Relaxed structures: CrGeO4

Films of CrGeO4 with (110) faces were cut to different thicknesses. Each has the bulk's composition, and bare surfaces. Indices refer to the conventional cell of the ordered crystal (I41md). The in-plane lattice was held at the bulk's, and all atoms relaxed.

The (110) surface of CrGeO4 (I41md), 4.4 Å film, spin-polarized, relaxed in r2SCAN:
12
Lattice="5.269 0.0049 0 -2.0524 4.8528 0 0 0 16.9263" pbc="T T F"
O 2.107 0.384 6.431
O 3.558 2.948 6.504
Cr 3.266 1.341 7.371
Ge -0.388 3.73 7.418
O -0.204 1.891 8.008
O 1.322 4.297 8.144
O 2.349 1.87 8.782
O -1.231 4.317 8.918
Ge 0.638 1.304 9.508
Cr 2.24 3.768 9.555
O 4.584 0.521 10.422
O 1.081 2.81 10.496

The (110) surface of CrGeO4 (I41md), 4.4 Å film, spin-polarized, relaxed in PBEsol:
12
Lattice="5.2707 0 0 -2.0575 4.8525 0 0 0 16.9263" pbc="T T F"
O 2.045 0.403 6.457
O 3.561 2.843 6.469
Cr 3.279 1.32 7.406
Ge -0.414 3.741 7.39
O -0.201 1.925 8.031
O 1.381 4.343 8.127
O 2.41 1.917 8.799
O -1.23 4.351 8.895
Ge 0.615 1.314 9.536
Cr 2.25 3.747 9.52
O 4.59 0.417 10.457
O 1.016 2.829 10.469

The (110) surface of CrGeO4 (I41md), 6.6 Å film, spin-polarized, relaxed in r2SCAN:
18
Lattice="5.269 0.0049 0 -2.0524 4.8528 0 0 0 19.1236" pbc="T T F"
O 3.774 2.69 6.422
O 2.034 0.38 6.458
Cr 3.32 1.262 7.373
Ge -0.245 3.672 7.422
O 1.449 4.294 8.024
O -0.154 1.922 8.15
O 2.388 1.902 8.735
O -1.242 4.36 8.769
Ge 0.799 1.207 9.562
Cr 2.423 3.659 9.562
O 4.499 0.558 10.354
O 0.819 2.941 10.389
O 1.83 0.609 10.973
O 3.388 3.01 11.099
Ge 3.476 1.208 11.702
Cr -0.134 3.55 11.751
O -0.444 2.021 12.666
O 1.004 4.525 12.702

The (110) surface of CrGeO4 (I41md), 6.6 Å film, spin-polarized, relaxed in PBEsol:
18
Lattice="5.2707 0 0 -2.0575 4.8525 0 0 0 19.1236" pbc="T T F"
O 2.106 0.389 6.443
O 3.73 2.721 6.442
Cr 3.342 1.261 7.403
Ge -0.255 3.671 7.399
O -0.156 1.887 8.122
O 1.424 4.3 8.083
O 2.384 1.915 8.733
O -1.263 4.34 8.769
Ge 0.788 1.189 9.562
Cr 2.411 3.641 9.562
O 4.488 0.531 10.355
O 0.832 2.943 10.391
O 1.798 0.593 11.002
O 3.403 2.99 11.041
Ge 3.479 1.198 11.725
Cr -0.144 3.569 11.721
O -0.464 2.09 12.681
O 1.049 4.497 12.681
